Relaxed structures: Hg5Se4Te

Biaxial strain was applied to Hg5Se4Te in the (0001) plane. Positive strain is tensile. Indices refer to the conventional cell of the ordered crystal (R3m). On the cubic axes of the simpler crystal in which Se and Te aren't told apart, (0001) is of the type {111}. The atoms and the rest of the lattice relaxed, so that the only stress is the imposed one.

Hg5Se4Te (R3m), relaxed in SOGGA11 (VASP):
{"group": "R3m", "cell": {"a": 4.57, "c": 56.026}, "sites": [["Hg", "3a", 0, 0, 0], ["Hg", "3a", 0, 0, 0.203], ["Hg", "3a", 0, 0, 0.3987], ["Hg", "3a", 0, 0, 0.6014], ["Hg", "3a", 0, 0, 0.7974], ["Se", "3a", 0, 0, 0.0493], ["Se", "3a", 0, 0, 0.2519], ["Se", "3a", 0, 0, 0.448], ["Se", "3a", 0, 0, 0.6506], ["Te", "3a", 0, 0, 0.8496]]}

Hg5Se4Te (R3m), relaxed in AM05 (SIESTA):
{"group": "R3m", "cell": {"a": 4.459, "c": 54.562}, "sites": [["Hg", "3a", 0, 0, 0.2034], ["Hg", "3a", 0, 0, 0.3983], ["Hg", "3a", 0, 0, 0.6015], ["Hg", "3a", 0, 0, 0.797], ["Hg", "3a", 0, 0, 0.9999], ["Se", "3a", 0, 0, 0.0494], ["Se", "3a", 0, 0, 0.2524], ["Se", "3a", 0, 0, 0.4479], ["Se", "3a", 0, 0, 0.6509], ["Te", "3a", 0, 0, 0.8494]]}

Hg5Se4Te (R3m), -3% biaxial strain in the (0001) plane, relaxed in r2SCAN (VASP):
{"group": "R3m", "cell": {"a": 4.302, "c": 55.815}, "sites": [["Hg", "3a", 0, 0, 0.0009], ["Hg", "3a", 0, 0, 0.2043], ["Hg", "3a", 0, 0, 0.3993], ["Hg", "3a", 0, 0, 0.6024], ["Hg", "3a", 0, 0, 0.798], ["Se", "3a", 0, 0, 0.0484], ["Se", "3a", 0, 0, 0.2514], ["Se", "3a", 0, 0, 0.4469], ["Se", "3a", 0, 0, 0.6499], ["Te", "3a", 0, 0, 0.8484]]}

Hg5Se4Te (R3m), -3% biaxial strain in the (0001) plane, relaxed in PBEsol (VASP):
{"group": "R3m", "cell": {"a": 4.267, "c": 55.4}, "sites": [["Hg", "3a", 0, 0, 0.0008], ["Hg", "3a", 0, 0, 0.2043], ["Hg", "3a", 0, 0, 0.3992], ["Hg", "3a", 0, 0, 0.6024], ["Hg", "3a", 0, 0, 0.798], ["Se", "3a", 0, 0, 0.0485], ["Se", "3a", 0, 0, 0.2514], ["Se", "3a", 0, 0, 0.447], ["Se", "3a", 0, 0, 0.65], ["Te", "3a", 0, 0, 0.8484]]}

Hg5Se4Te (R3m), -3% biaxial strain in the (0001) plane, relaxed in SOGGA11 (VASP):
{"group": "R3m", "cell": {"a": 4.433, "c": 57.052}, "sites": [["Hg", "3a", 0, 0, 0.0005], ["Hg", "3a", 0, 0, 0.2038], ["Hg", "3a", 0, 0, 0.3991], ["Hg", "3a", 0, 0, 0.6019], ["Hg", "3a", 0, 0, 0.7979], ["Se", "3a", 0, 0, 0.0488], ["Se", "3a", 0, 0, 0.2514], ["Se", "3a", 0, 0, 0.4475], ["Se", "3a", 0, 0, 0.6501], ["Te", "3a", 0, 0, 0.8489]]}

Hg5Se4Te (R3m), -3% biaxial strain in the (0001) plane, relaxed in AM05 (SIESTA):
{"group": "R3m", "cell": {"a": 4.325, "c": 56.094}, "sites": [["Hg", "3a", 0, 0, 0.2021], ["Hg", "3a", 0, 0, 0.3977], ["Hg", "3a", 0, 0, 0.6008], ["Hg", "3a", 0, 0, 0.7958], ["Hg", "3a", 0, 0, 0.9992], ["Se", "3a", 0, 0, 0.35], ["Se", "3a", 0, 0, 0.5529], ["Se", "3a", 0, 0, 0.7485], ["Se", "3a", 0, 0, 0.9514], ["Te", "3a", 0, 0, 0.1515]]}

Hg5Se4Te (R3m), -1.5% biaxial strain in the (0001) plane, relaxed in r2SCAN (VASP):
{"group": "R3m", "cell": {"a": 4.369, "c": 55.054}, "sites": [["Hg", "3a", 0, 0, 0.0004], ["Hg", "3a", 0, 0, 0.2039], ["Hg", "3a", 0, 0, 0.3987], ["Hg", "3a", 0, 0, 0.602], ["Hg", "3a", 0, 0, 0.7975], ["Se", "3a", 0, 0, 0.0489], ["Se", "3a", 0, 0, 0.2519], ["Se", "3a", 0, 0, 0.4474], ["Se", "3a", 0, 0, 0.6504], ["Te", "3a", 0, 0, 0.8489]]}

Hg5Se4Te (R3m), -1.5% biaxial strain in the (0001) plane, relaxed in PBEsol (VASP):
{"group": "R3m", "cell": {"a": 4.333, "c": 54.636}, "sites": [["Hg", "3a", 0, 0, 0.2025], ["Hg", "3a", 0, 0, 0.3981], ["Hg", "3a", 0, 0, 0.6012], ["Hg", "3a", 0, 0, 0.7961], ["Hg", "3a", 0, 0, 0.9996], ["Se", "3a", 0, 0, 0.3496], ["Se", "3a", 0, 0, 0.5526], ["Se", "3a", 0, 0, 0.7481], ["Se", "3a", 0, 0, 0.9511], ["Te", "3a", 0, 0, 0.1511]]}

Hg5Se4Te (R3m), -1.5% biaxial strain in the (0001) plane, relaxed in SOGGA11 (VASP):
{"group": "R3m", "cell": {"a": 4.501, "c": 56.528}, "sites": [["Hg", "3a", 0, 0, 0.0002], ["Hg", "3a", 0, 0, 0.2035], ["Hg", "3a", 0, 0, 0.3988], ["Hg", "3a", 0, 0, 0.6016], ["Hg", "3a", 0, 0, 0.7976], ["Se", "3a", 0, 0, 0.0491], ["Se", "3a", 0, 0, 0.2517], ["Se", "3a", 0, 0, 0.4478], ["Se", "3a", 0, 0, 0.6504], ["Te", "3a", 0, 0, 0.8493]]}

Hg5Se4Te (R3m), -1.5% biaxial strain in the (0001) plane, relaxed in AM05 (SIESTA):
{"group": "R3m", "cell": {"a": 4.392, "c": 55.319}, "sites": [["Hg", "3a", 0, 0, 0.0003], ["Hg", "3a", 0, 0, 0.2038], ["Hg", "3a", 0, 0, 0.3987], ["Hg", "3a", 0, 0, 0.6019], ["Hg", "3a", 0, 0, 0.7974], ["Se", "3a", 0, 0, 0.049], ["Se", "3a", 0, 0, 0.2519], ["Se", "3a", 0, 0, 0.4475], ["Se", "3a", 0, 0, 0.6505], ["Te", "3a", 0, 0, 0.8489]]}

Hg5Se4Te (R3m), +1.5% biaxial strain in the (0001) plane, relaxed in r2SCAN (VASP):
{"group": "R3m", "cell": {"a": 4.502, "c": 53.601}, "sites": [["Hg", "3a", 0, 0, 0.2029], ["Hg", "3a", 0, 0, 0.3979], ["Hg", "3a", 0, 0, 0.6011], ["Hg", "3a", 0, 0, 0.7967], ["Hg", "3a", 0, 0, 0.9995], ["Se", "3a", 0, 0, 0.0497], ["Se", "3a", 0, 0, 0.2528], ["Se", "3a", 0, 0, 0.4482], ["Se", "3a", 0, 0, 0.6513], ["Te", "3a", 0, 0, 0.8499]]}

Hg5Se4Te (R3m), +1.5% biaxial strain in the (0001) plane, relaxed in PBEsol (VASP):
{"group": "R3m", "cell": {"a": 4.465, "c": 53.205}, "sites": [["Hg", "3a", 0, 0, 0.0005], ["Hg", "3a", 0, 0, 0.2032], ["Hg", "3a", 0, 0, 0.3989], ["Hg", "3a", 0, 0, 0.6021], ["Hg", "3a", 0, 0, 0.7971], ["Se", "3a", 0, 0, 0.3488], ["Se", "3a", 0, 0, 0.5518], ["Se", "3a", 0, 0, 0.7473], ["Se", "3a", 0, 0, 0.9503], ["Te", "3a", 0, 0, 0.1502]]}

Hg5Se4Te (R3m), +1.5% biaxial strain in the (0001) plane, relaxed in SOGGA11 (VASP):
{"group": "R3m", "cell": {"a": 4.638, "c": 55.56}, "sites": [["Hg", "3a", 0, 0, 0.2027], ["Hg", "3a", 0, 0, 0.3986], ["Hg", "3a", 0, 0, 0.6012], ["Hg", "3a", 0, 0, 0.7973], ["Hg", "3a", 0, 0, 0.9999], ["Se", "3a", 0, 0, 0.0495], ["Se", "3a", 0, 0, 0.252], ["Se", "3a", 0, 0, 0.4482], ["Se", "3a", 0, 0, 0.6507], ["Te", "3a", 0, 0, 0.8499]]}

Hg5Se4Te (R3m), +1.5% biaxial strain in the (0001) plane, relaxed in AM05 (SIESTA):
{"group": "R3m", "cell": {"a": 4.526, "c": 53.812}, "sites": [["Hg", "3a", 0, 0, 0.2029], ["Hg", "3a", 0, 0, 0.3979], ["Hg", "3a", 0, 0, 0.6011], ["Hg", "3a", 0, 0, 0.7966], ["Hg", "3a", 0, 0, 0.9995], ["Se", "3a", 0, 0, 0.0498], ["Se", "3a", 0, 0, 0.2528], ["Se", "3a", 0, 0, 0.4482], ["Se", "3a", 0, 0, 0.6513], ["Te", "3a", 0, 0, 0.8498]]}

Hg5Se4Te (R3m), +3% biaxial strain in the (0001) plane, relaxed in r2SCAN (VASP):
{"group": "R3m", "cell": {"a": 4.569, "c": 52.932}, "sites": [["Hg", "3a", 0, 0, 0.0008], ["Hg", "3a", 0, 0, 0.2036], ["Hg", "3a", 0, 0, 0.3992], ["Hg", "3a", 0, 0, 0.6024], ["Hg", "3a", 0, 0, 0.7975], ["Se", "3a", 0, 0, 0.3484], ["Se", "3a", 0, 0, 0.5515], ["Se", "3a", 0, 0, 0.7469], ["Se", "3a", 0, 0, 0.9499], ["Te", "3a", 0, 0, 0.1497]]}

Hg5Se4Te (R3m), +3% biaxial strain in the (0001) plane, relaxed in PBEsol (VASP):
{"group": "R3m", "cell": {"a": 4.531, "c": 52.555}, "sites": [["Hg", "3a", 0, 0, 0.2025], ["Hg", "3a", 0, 0, 0.3976], ["Hg", "3a", 0, 0, 0.6007], ["Hg", "3a", 0, 0, 0.7965], ["Hg", "3a", 0, 0, 0.9992], ["Se", "3a", 0, 0, 0.0501], ["Se", "3a", 0, 0, 0.253], ["Se", "3a", 0, 0, 0.4486], ["Se", "3a", 0, 0, 0.6516], ["Te", "3a", 0, 0, 0.8502]]}

Hg5Se4Te (R3m), +3% biaxial strain in the (0001) plane, relaxed in SOGGA11 (VASP):
{"group": "R3m", "cell": {"a": 4.707, "c": 55.124}, "sites": [["Hg", "3a", 0, 0, 0.2024], ["Hg", "3a", 0, 0, 0.3985], ["Hg", "3a", 0, 0, 0.601], ["Hg", "3a", 0, 0, 0.7973], ["Hg", "3a", 0, 0, 0.9998], ["Se", "3a", 0, 0, 0.0496], ["Se", "3a", 0, 0, 0.252], ["Se", "3a", 0, 0, 0.4484], ["Se", "3a", 0, 0, 0.6508], ["Te", "3a", 0, 0, 0.8501]]}

Hg5Se4Te (R3m), +3% biaxial strain in the (0001) plane, relaxed in AM05 (SIESTA):
{"group": "R3m", "cell": {"a": 4.593, "c": 53.084}, "sites": [["Hg", "3a", 0, 0, 0.0008], ["Hg", "3a", 0, 0, 0.2038], ["Hg", "3a", 0, 0, 0.3992], ["Hg", "3a", 0, 0, 0.6025], ["Hg", "3a", 0, 0, 0.7975], ["Se", "3a", 0, 0, 0.3483], ["Se", "3a", 0, 0, 0.5514], ["Se", "3a", 0, 0, 0.7468], ["Se", "3a", 0, 0, 0.9498], ["Te", "3a", 0, 0, 0.1498]]}

Hg5Se4Te (R3m), +3% biaxial strain in the (0001) plane, other dimensions held, relaxed in r2SCAN (VASP):
{"group": "R3m", "cell": {"a": 4.569, "c": 54.301}, "sites": [["Hg", "3a", 0, 0, 0.0004], ["Hg", "3a", 0, 0, 0.2031], ["Hg", "3a", 0, 0, 0.3988], ["Hg", "3a", 0, 0, 0.602], ["Hg", "3a", 0, 0, 0.7972], ["Se", "3a", 0, 0, 0.3489], ["Se", "3a", 0, 0, 0.5518], ["Se", "3a", 0, 0, 0.7475], ["Se", "3a", 0, 0, 0.9503], ["Te", "3a", 0, 0, 0.15]]}

Hg5Se4Te (R3m), +3% biaxial strain in the (0001) plane, other dimensions held, relaxed in PBEsol (VASP):
{"group": "R3m", "cell": {"a": 4.531, "c": 53.908}, "sites": [["Hg", "3a", 0, 0, 0.2028], ["Hg", "3a", 0, 0, 0.3981], ["Hg", "3a", 0, 0, 0.6011], ["Hg", "3a", 0, 0, 0.797], ["Hg", "3a", 0, 0, 0.9996], ["Se", "3a", 0, 0, 0.0497], ["Se", "3a", 0, 0, 0.2525], ["Se", "3a", 0, 0, 0.4482], ["Se", "3a", 0, 0, 0.6511], ["Te", "3a", 0, 0, 0.85]]}

Hg5Se4Te (R3m), +3% biaxial strain in the (0001) plane, other dimensions held, relaxed in SOGGA11 (VASP):
{"group": "R3m", "cell": {"a": 4.707, "c": 56.015}, "sites": [["Hg", "3a", 0, 0, 0.2027], ["Hg", "3a", 0, 0, 0.3987], ["Hg", "3a", 0, 0, 0.6012], ["Hg", "3a", 0, 0, 0.7974], ["Hg", "3a", 0, 0, 0], ["Se", "3a", 0, 0, 0.0494], ["Se", "3a", 0, 0, 0.2518], ["Se", "3a", 0, 0, 0.4482], ["Se", "3a", 0, 0, 0.6506], ["Te", "3a", 0, 0, 0.85]]}

Hg5Se4Te (R3m), +3% biaxial strain in the (0001) plane, other dimensions held, relaxed in AM05 (SIESTA):
{"group": "R3m", "cell": {"a": 4.593, "c": 54.564}, "sites": [["Hg", "3a", 0, 0, 0.0004], ["Hg", "3a", 0, 0, 0.2032], ["Hg", "3a", 0, 0, 0.3989], ["Hg", "3a", 0, 0, 0.602], ["Hg", "3a", 0, 0, 0.7972], ["Se", "3a", 0, 0, 0.3488], ["Se", "3a", 0, 0, 0.5518], ["Se", "3a", 0, 0, 0.7474], ["Se", "3a", 0, 0, 0.9503], ["Te", "3a", 0, 0, 0.15]]}
